Relaxed structures: Ba4Ag8SnBiAs6

In Ba4Ag8SnBiAs6, every Ag atom was replaced by Li, Mg, Cu or Au. Each began in the structure of Ba4Ag8SnBiAs6, and the atoms and the lattice relaxed within its symmetry.

Ba4Ag8SnBiAs6 (I-42m), relaxed in PBEsol (GPAW):
{"group": "I-42m", "cell": {"a": 6.47, "c": 22.58}, "sites": [["Ag", "4d", 0, 0.5, 0.25], ["Ag", "4e", 0, 0, 0.2498], ["Ag", "8i", 0.2433, 0.2433, 0.9286], ["As", "4c", 0, 0.5, 0], ["As", "8i", 0.2498, 0.2498, 0.8146], ["Ba", "8i", 0.249, 0.249, 0.6326], ["Bi", "2b", 0, 0, 0.5], ["Sn", "2a", 0, 0, 0]]}

Ba4Ag8SnBiAs6 (I-42m), relaxed in GAM (VASP):
{"group": "I-42m", "cell": {"a": 6.705, "c": 24.119}, "sites": [["Ag", "4d", 0, 0.5, 0.25], ["Ag", "4e", 0, 0, 0.2494], ["Ag", "8i", 0.2431, 0.2431, 0.9263], ["As", "4c", 0, 0.5, 0], ["As", "8i", 0.2497, 0.2497, 0.8161], ["Ba", "8i", 0.2483, 0.2483, 0.6357], ["Bi", "2b", 0, 0, 0.5], ["Sn", "2a", 0, 0, 0]]}

Ba4Li8SnBiAs6 (I-42m), unstable to distortion according to a learned potential, relaxed in PBEsol (GPAW) (doubtful: two programs disagree under PBEsol):
{"group": "I-42m", "cell": {"a": 6.306, "c": 22.634}, "sites": [["As", "4c", 0, 0.5, 0], ["As", "8i", 0.2498, 0.2498, 0.3142], ["Ba", "8i", 0.2496, 0.2496, 0.1354], ["Bi", "2b", 0, 0, 0.5], ["Li", "4d", 0, 0.5, 0.25], ["Li", "4e", 0, 0, 0.2501], ["Li", "8i", 0.245, 0.245, 0.9255], ["Sn", "2a", 0, 0, 0]]}

Ba4Li8SnBiAs6 (I-42m), unstable to distortion according to a learned potential, relaxed in GAM (VASP):
{"group": "I-42m", "cell": {"a": 6.608, "c": 22.647}, "sites": [["As", "4c", 0, 0.5, 0], ["As", "8i", 0.2499, 0.2499, 0.8128], ["Ba", "8i", 0.2493, 0.2493, 0.135], ["Bi", "2b", 0, 0, 0.5], ["Li", "4d", 0, 0.5, 0.25], ["Li", "4e", 0, 0, 0.2501], ["Li", "8i", 0.2469, 0.2469, 0.9256], ["Sn", "2a", 0, 0, 0]]}

Ba4Mg8SnBiAs6 (I-42m), relaxed in PBEsol (GPAW):
{"group": "I-42m", "cell": {"a": 7.171, "c": 20.247}, "sites": [["As", "4c", 0, 0.5, 0], ["As", "8i", 0.2496, 0.2496, 0.3062], ["Ba", "8i", 0.2463, 0.2463, 0.1186], ["Bi", "2b", 0, 0, 0.5], ["Mg", "4d", 0, 0.5, 0.25], ["Mg", "4e", 0, 0, 0.2508], ["Mg", "8i", 0.2468, 0.2468, 0.938], ["Sn", "2a", 0, 0, 0]]}

Ba4Mg8SnBiAs6 (I-42m), relaxed in GAM (VASP):
{"group": "I-42m", "cell": {"a": 7.308, "c": 20.736}, "sites": [["As", "4c", 0, 0.5, 0], ["As", "8i", 0.2483, 0.2483, 0.3079], ["Ba", "8i", 0.2473, 0.2473, 0.1225], ["Bi", "2b", 0, 0, 0.5], ["Mg", "4d", 0, 0.5, 0.25], ["Mg", "4e", 0, 0, 0.2498], ["Mg", "8i", 0.2474, 0.2474, 0.9358], ["Sn", "2a", 0, 0, 0]]}

Ba4Cu8SnBiAs6 (I-42m), relaxed in PBEsol (GPAW):
{"group": "I-42m", "cell": {"a": 6.278, "c": 20.749}, "sites": [["As", "4c", 0, 0.5, 0], ["As", "8i", 0.2496, 0.2496, 0.8111], ["Ba", "8i", 0.2499, 0.2499, 0.1331], ["Bi", "2b", 0, 0, 0.5], ["Cu", "4d", 0, 0.5, 0.25], ["Cu", "4e", 0, 0, 0.2502], ["Cu", "8i", 0.2442, 0.2442, 0.93], ["Sn", "2a", 0, 0, 0]]}

Ba4Cu8SnBiAs6 (I-42m), relaxed in GAM (VASP):
{"group": "I-42m", "cell": {"a": 6.502, "c": 21.513}, "sites": [["As", "4c", 0, 0.5, 0], ["As", "8i", 0.2493, 0.2493, 0.8112], ["Ba", "8i", 0.25, 0.25, 0.1356], ["Bi", "2b", 0, 0, 0.5], ["Cu", "4d", 0, 0.5, 0.25], ["Cu", "4e", 0, 0, 0.25], ["Cu", "8i", 0.2436, 0.2436, 0.9268], ["Sn", "2a", 0, 0, 0]]}

Ba4Au8SnBiAs6 (I-42m), relaxed in PBEsol (GPAW):
{"group": "I-42m", "cell": {"a": 6.597, "c": 21.803}, "sites": [["As", "4c", 0, 0.5, 0], ["As", "8i", 0.2497, 0.2497, 0.8127], ["Au", "4d", 0, 0.5, 0.25], ["Au", "4e", 0, 0, 0.2492], ["Au", "8i", 0.2419, 0.2419, 0.9297], ["Ba", "8i", 0.249, 0.249, 0.6317], ["Bi", "2b", 0, 0, 0.5], ["Sn", "2a", 0, 0, 0]]}

Ba4Cu8SnBiAs6 (I-42m), held on the lattice of Ba4Ag8SnBiAs6, relaxed in r2SCAN (VASP):
{"group": "I-42m", "cell": {"a": 6.538, "c": 22.936}, "sites": [["As", "4c", 0, 0.5, 0], ["As", "8i", 0.2489, 0.2489, 0.8099], ["Ba", "8i", 0.25, 0.25, 0.6358], ["Bi", "2b", 0, 0, 0.5], ["Cu", "4d", 0, 0.5, 0.25], ["Cu", "4e", 0, 0, 0.2491], ["Cu", "8i", 0.2421, 0.2421, 0.9345], ["Sn", "2a", 0, 0, 0]]}

Ba4Cu8SnBiAs6 (I-42m), held on the lattice of Ba4Ag8SnBiAs6, relaxed in PBEsol (GPAW):
{"group": "I-42m", "cell": {"a": 6.47, "c": 22.579}, "sites": [["As", "4c", 0, 0.5, 0], ["As", "8i", 0.2493, 0.2493, 0.8102], ["Ba", "8i", 0.2499, 0.2499, 0.135], ["Bi", "2b", 0, 0, 0.5], ["Cu", "4d", 0, 0.5, 0.25], ["Cu", "4e", 0, 0, 0.2498], ["Cu", "8i", 0.2429, 0.2429, 0.932], ["Sn", "2a", 0, 0, 0]]}

Ba4Cu8SnBiAs6 (I-42m), held on the lattice of Ba4Ag8SnBiAs6, relaxed in GAM (VASP):
{"group": "I-42m", "cell": {"a": 6.705, "c": 24.132}, "sites": [["As", "4c", 0, 0.5, 0], ["As", "8i", 0.2473, 0.2473, 0.8105], ["Ba", "8i", 0.2478, 0.2478, 0.645], ["Bi", "2b", 0, 0, 0.5], ["Cu", "4d", 0, 0.5, 0.25], ["Cu", "4e", 0, 0, 0.2474], ["Cu", "8i", 0.2422, 0.2422, 0.9335], ["Sn", "2a", 0, 0, 0]]}
